Crystal record: Al3InO4 (Amm2)

This crystal was built from InO (I4/mmm) by replacing 75% of the In by Al in an ordered pattern.

We optimised the atoms and lattice with plane-wave r2SCAN in VASP, keeping the symmetry. For comparison we relaxed it with the hybrid HSE06 (VASP), PBEsol (VASP) and the machine-learned potential MACE-MPA-0+D3(BJ).

Computing times, on virtual CPUs of a shared Intel Xeon server
Method | k-points | One run
r2SCAN (VASP) | 5×5×5 | 90 s on 1 CPU
PBEsol (VASP) | 5×5×5 | 32 s on 1 CPU
rSCAN (VASP) | 5×5×5 | 1.9 min on 1 CPU
B3PW91 (VASP) | 3×3×3 | 93 s on 6 CPUs
HSE06 (VASP) | 3×3×3 | 95 s on 4 CPUs
MACE-MPA-0+D3(BJ) | n/a | under 1 s on 1 CPU
One run is the wall time to compute the 8-atom cell from scratch, at fixed geometry with those k-points, plus any analysis of its bands, orbitals and charges, which differs between methods. Semilocal runs correct the energies, forces and stresses of B3PW91 (VASP) and HSE06 (VASP) for a coarse k-mesh, and a single run's time leaves them out.

The HSE06 k-mesh is coarse, which can put its gap about 0.05 eV off.

The crystal is orthorhombic (Amm2). Its primitive cell in fractional coordinates:
a, b, c = 5.044, 5.044, 5.063 Å; α, β, γ = 90°, 90°, 60.23°
O 0.5177 0.0029 0.7415
O 0.0029 0.5177 0.2585
O 0.0029 0.5177 0.7415
O 0.5177 0.0029 0.2585
Al 0.3495 0.3495 0.5
Al 0.8221 0.8221 0
Al 0.6706 0.6706 0.5
In 0.1167 0.1167 0

At 0 K, r2SCAN finds it unstable against strain.

Property | r2SCAN | HSE06 | PBEsol | MACE-MPA-0+D3(BJ)
Band gap (eV) | 2.45 | 3.10 | 2.15 | n/a
Formation energy (eV/atom) | −2.354 | −2.220 | −2.172 | −2.255
Volume per atom (Å³) | 13.98 | 13.97 | 14.04 | 13.92
Mean static permittivity | n/a | n/a | 9.5 | n/a
Harmonic-mean electron mass (m_e) | 0.941 | 0.912 | 0.987 | n/a
Harmonic-mean hole mass (m_e) | 0.98 | 0.91 | 0.96 | n/a
Long-wavelength refractive index | n/a | n/a | 2.15 | n/a

In r2SCAN the gap is indirect; the valence edge is mainly O p and Al p; the conduction edge is mainly O p and In p. RPA@r2SCAN in the program VASP has no result, as it didn't converge within the allowed steps.